Relaxed structures: Au2Cu3

Films of Au2Cu3 were cut with (001) or (110) faces. Each has the bulk's composition, and bare surfaces. The in-plane lattice was held at the bulk's, and all atoms relaxed.

Au2Cu3 (Immm), relaxed in PBEsol:
{"group": "Immm", "cell": {"a": 2.76, "b": 3.419, "c": 14.562}, "sites": [["Au", "4i", 0, 0, 0.1862], ["Cu", "2a", 0, 0, 0], ["Cu", "4i", 0, 0, 0.4147]]}

The (001) surface of Au2Cu3 (Immm), 14.6 Å film, relaxed in r2SCAN:
10
Lattice="3.4309 0 0 0 2.7722 0 0 0 25.7031" pbc="T T F"
Au 1.715 1.386 6.445
Cu 0 0 7.89
Cu 1.715 1.386 9.166
Cu 0 0 10.389
Au 1.715 1.386 11.901
Au 0 0 13.803
Cu 1.715 1.386 15.314
Cu 0 0 16.537
Cu 1.715 1.386 17.813
Au 0 0 19.258

The (001) surface of Au2Cu3 (Immm), 14.6 Å film, relaxed in PBEsol:
10
Lattice="3.4193 0 0 0 2.7602 0 0 0 25.7031" pbc="T T F"
Au 1.71 1.38 6.518
Cu 0 0 7.943
Cu 1.71 1.38 9.214
Cu 0 0 10.436
Au 1.71 1.38 11.929
Au 0 0 13.774
Cu 1.71 1.38 15.267
Cu 0 0 16.489
Cu 1.71 1.38 17.761
Au 0 0 19.185

The (110) surface of Au2Cu3 (Immm), 8.6 Å film, relaxed in r2SCAN:
20
Lattice="4.4109 0 0 -2.2054 7.3843 0 0 0 19.4431" pbc="T T F"
Au 1.726 2.724 6.427
Au -0.48 4.66 6.427
Cu 1.79 0 6.576
Cu 3.989 1.25 6.573
Cu 1.784 6.134 6.573
Cu 1.268 1.274 8.641
Au 3.472 2.758 8.64
Au 1.267 4.626 8.64
Cu -0.938 6.11 8.641
Cu 3.467 0 8.687
Cu 0.824 0 10.756
Cu 3.022 1.274 10.802
Au 0.818 2.758 10.803
Au 3.024 4.626 10.803
Cu 0.817 6.11 10.802
Cu 2.5 0 12.867
Cu 0.301 1.25 12.87
Cu 2.507 6.134 12.87
Au 2.564 2.724 13.016
Au 0.359 4.66 13.016

The (110) surface of Au2Cu3 (Immm), 8.6 Å film, relaxed in PBEsol:
20
Lattice="4.3943 0 0 -2.1972 7.281 0 0 0 19.4431" pbc="T T F"
Au 1.734 2.714 6.445
Au -0.463 4.567 6.445
Cu 1.797 0 6.584
Cu 3.986 1.252 6.576
Cu 1.789 6.029 6.576
Cu 1.265 1.269 8.643
Au 3.46 2.731 8.646
Au 1.263 4.55 8.646
Cu -0.932 6.012 8.643
Cu 3.458 0 8.687
Cu 0.816 0 10.756
Cu 3.009 1.269 10.8
Au 0.814 2.731 10.797
Au 3.011 4.55 10.797
Cu 0.812 6.012 10.8
Cu 2.477 0 12.859
Cu 0.288 1.252 12.867
Cu 2.485 6.029 12.867
Au 2.54 2.714 12.998
Au 0.343 4.567 12.998
